Relaxed structures: Ti2CSn

One point defect at a time was put into Ti2CSn: Sn vacancy; Ti interstitial. The perfect cell has 32 atoms. Its lattice was held, and the atoms relaxed.

A neutral Sn vacancy in Ti2CSn (P63/mmc), 32-atom cell, relaxed in PBE (VASP):
{"group": "P-6m2", "cell": {"a": 6.352, "c": 13.799}, "sites": [["C", "2h", "1/3", "2/3", 0.253], ["C", "6n", 0.3334, 0.1667, 0.2514], ["Sn", "1e", "2/3", "1/3", 0], ["Sn", "3j", 0.1663, 0.3326, 0], ["Sn", "3k", 0.0012, 0.5006, 0.5], ["Ti", "2g", 0, 0, 0.171], ["Ti", "2i", "2/3", "1/3", 0.3305], ["Ti", "6n", 0.1664, 0.3328, 0.3306], ["Ti", "6n", 0.5002, 0.0005, 0.1704]]}

A neutral Ti interstitial in Ti2CSn (P63/mmc), 32-atom cell, relaxed in PBE (VASP):
{"group": "P3m1", "cell": {"a": 6.352, "c": 13.799}, "sites": [["C", "1a", 0, 0, 0.0011], ["C", "1a", 0, 0, 0.4968], ["C", "3d", 0.0069, 0.5035, 0.0116], ["C", "3d", 0.5017, 0.0033, 0.4937], ["Sn", "1b", "1/3", "2/3", 0.2514], ["Sn", "1c", "2/3", "1/3", 0.7538], ["Sn", "3d", 0.1852, 0.3704, 0.73], ["Sn", "3d", 0.3317, 0.1659, 0.2523], ["Ti", "1a", 0, 0, 0.8297], ["Ti", "1b", "1/3", "2/3", 0.5676], ["Ti", "1b", "1/3", "2/3", 0.9271], ["Ti", "1c", "2/3", "1/3", 0.0919], ["Ti", "1c", "2/3", "1/3", 0.4148], ["Ti", "3d", 0.1654, 0.3309, 0.4151], ["Ti", "3d", 0.1656, 0.3313, 0.0872], ["Ti", "3d", 0.3349, 0.1675, 0.5751], ["Ti", "3d", 0.3587, 0.1793, 0.9352]]}
